Relaxed structures: Al2CTe

A uniaxial stress strained Al2CTe along [1-100]. Positive strain is tensile. Indices refer to the conventional cell of the ordered crystal (R3m). The atoms and the rest of the lattice relaxed, so that the only stress is the imposed one.

Al2CTe (R3m), -1% uniaxial strain along [1-100], relaxed in PBEsol (Quantum ESPRESSO):
{"group": "Cm", "cell": {"a": 6.214, "b": 3.629, "c": 6.986, "beta": 106.98}, "sites": [["Al", "2a", 0.0306, 0, 0.0902], ["Al", "2a", 0.4738, 0, 0.4204], ["C", "2a", 0.1264, 0, 0.3796], ["Te", "2a", 0.1192, 0.5, 0.8598]]}

Al2CTe (R3m), -2% uniaxial strain along [1-100], relaxed in PBEsol (Quantum ESPRESSO):
{"group": "Cm", "cell": {"a": 6.151, "b": 3.637, "c": 6.979, "beta": 106.48}, "sites": [["Al", "2a", 0.0311, 0, 0.0906], ["Al", "2a", 0.474, 0, 0.4204], ["C", "2a", 0.1259, 0, 0.3795], ["Te", "2a", 0.119, 0.5, 0.8596]]}

Al2CTe (R3m), -3% uniaxial strain along [1-100], relaxed in PBEsol (Quantum ESPRESSO):
{"group": "Cm", "cell": {"a": 6.089, "b": 3.638, "c": 6.986, "beta": 106.07}, "sites": [["Al", "2a", 0.032, 0, 0.0917], ["Al", "2a", 0.4744, 0, 0.42], ["C", "2a", 0.1257, 0, 0.3797], ["Te", "2a", 0.1178, 0.5, 0.8586]]}

Al2CTe (R3m), -3% uniaxial strain along [1-100], other dimensions held, relaxed in PBEsol (Quantum ESPRESSO):
{"group": "Cm", "cell": {"a": 6.088, "b": 3.624, "c": 6.966, "beta": 106.94}, "sites": [["Al", "2a", 0.0307, 0, 0.0914], ["Al", "2a", 0.4773, 0, 0.421], ["C", "2a", 0.1282, 0, 0.3808], ["Te", "2a", 0.1139, 0.5, 0.8568]]}
